Relaxed structures: TiRh2Al

One point defect at a time was put into TiRh2Al: Ti-on-Al antisite; Ti vacancy; Rh vacancy. The perfect cell has 32 atoms. Its lattice was held, and the atoms relaxed.

TiRh2Al (I4/mmm), relaxed in PBEsol:
{"group": "I4/mmm", "cell": {"a": 4.107, "c": 6.565}, "sites": [["Al", "2b", 0, 0, 0.5], ["Rh", "4d", 0, 0.5, 0.25], ["Ti", "2a", 0, 0, 0]]}

A neutral Ti-on-Al antisite in TiRh2Al (I4/mmm), 32-atom cell, relaxed in r2SCAN (doubtful: the result may have an error that comes from the set-up or the analysis):
{"group": "I4/mmm", "cell": {"a": 8.266, "c": 13.138}, "sites": [["Al", "2b", 0, 0, 0.5], ["Al", "4c", 0, 0.5, 0], ["Al", "8f", 0.25, 0.25, 0.25], ["Rh", "16n", 0, 0.2484, 0.1245], ["Rh", "16n", 0, 0.2508, 0.3733], ["Ti", "2a", 0, 0, 0], ["Ti", "4d", 0, 0.5, 0.25], ["Ti", "4e", 0, 0, 0.2507], ["Ti", "8h", 0.2458, 0.2458, 0.5]]}

A neutral Ti-on-Al antisite in TiRh2Al (I4/mmm), 32-atom cell, relaxed in PBEsol (doubtful: the result may have an error that comes from the set-up or the analysis):
{"group": "I4/mmm", "cell": {"a": 8.215, "c": 13.13}, "sites": [["Al", "2b", 0, 0, 0.5], ["Al", "4c", 0, 0.5, 0], ["Al", "8f", 0.25, 0.25, 0.25], ["Rh", "16n", 0, 0.2482, 0.1263], ["Rh", "16n", 0, 0.2513, 0.3748], ["Ti", "2a", 0, 0, 0], ["Ti", "4d", 0, 0.5, 0.25], ["Ti", "4e", 0, 0, 0.2523], ["Ti", "8h", 0.2485, 0.2485, 0.5]]}

A neutral Ti vacancy in TiRh2Al (I4/mmm), 32-atom cell, relaxed in r2SCAN (doubtful: the result may have an error that comes from the set-up or the analysis):
{"group": "I4/mmm", "cell": {"a": 8.266, "c": 13.138}, "sites": [["Al", "4d", 0, 0.5, 0.25], ["Al", "4e", 0, 0, 0.2489], ["Al", "8h", 0.2417, 0.2417, 0], ["Rh", "16n", 0, 0.2483, 0.3767], ["Rh", "16n", 0, 0.2513, 0.1274], ["Ti", "2b", 0, 0, 0.5], ["Ti", "4c", 0, 0.5, 0], ["Ti", "8f", 0.25, 0.25, 0.25]]}

A neutral Ti vacancy in TiRh2Al (I4/mmm), 32-atom cell, relaxed in PBEsol (doubtful: the result may have an error that comes from the set-up or the analysis):
{"group": "I4/mmm", "cell": {"a": 8.215, "c": 13.13}, "sites": [["Al", "4d", 0, 0.5, 0.25], ["Al", "4e", 0, 0, 0.2492], ["Al", "8h", 0.2415, 0.2415, 0], ["Rh", "16n", 0, 0.2484, 0.3768], ["Rh", "16n", 0, 0.2509, 0.1273], ["Ti", "2b", 0, 0, 0.5], ["Ti", "4c", 0, 0.5, 0], ["Ti", "8f", 0.25, 0.25, 0.25]]}

A neutral Rh vacancy in TiRh2Al (I4/mmm), 32-atom cell, relaxed in r2SCAN (doubtful: the result may have an error that comes from the set-up or the analysis):
{"group": "I-4m2", "cell": {"a": 8.266, "c": 13.138}, "sites": [["Al", "8i", 0, 0.2477, 0.3778], ["Al", "8i", 0, 0.2517, 0.8738], ["Rh", "2a", 0, 0, 0], ["Rh", "2c", 0, 0.5, 0.25], ["Rh", "2d", 0, 0.5, 0.75], ["Rh", "4e", 0, 0, 0.2493], ["Rh", "4f", 0, 0.5, 0.5014], ["Rh", "8g", 0.2494, 0.2494, 0], ["Rh", "8h", 0.2494, 0.2506, 0.25], ["Ti", "8i", 0, 0.2428, 0.6196], ["Ti", "8i", 0, 0.2517, 0.125]]}

A neutral Rh vacancy in TiRh2Al (I4/mmm), 32-atom cell, relaxed in PBEsol (doubtful: the result may have an error that comes from the set-up or the analysis):
{"group": "I-4m2", "cell": {"a": 8.215, "c": 13.13}, "sites": [["Al", "8i", 0, 0.2464, 0.3783], ["Al", "8i", 0, 0.2515, 0.8738], ["Rh", "2a", 0, 0, 0], ["Rh", "2c", 0, 0.5, 0.25], ["Rh", "2d", 0, 0.5, 0.75], ["Rh", "4e", 0, 0, 0.2494], ["Rh", "4f", 0, 0.5, 0.5009], ["Rh", "8g", 0.2489, 0.2489, 0], ["Rh", "8h", 0.2495, 0.2505, 0.25], ["Ti", "8i", 0, 0.2436, 0.6197], ["Ti", "8i", 0, 0.2517, 0.1253]]}
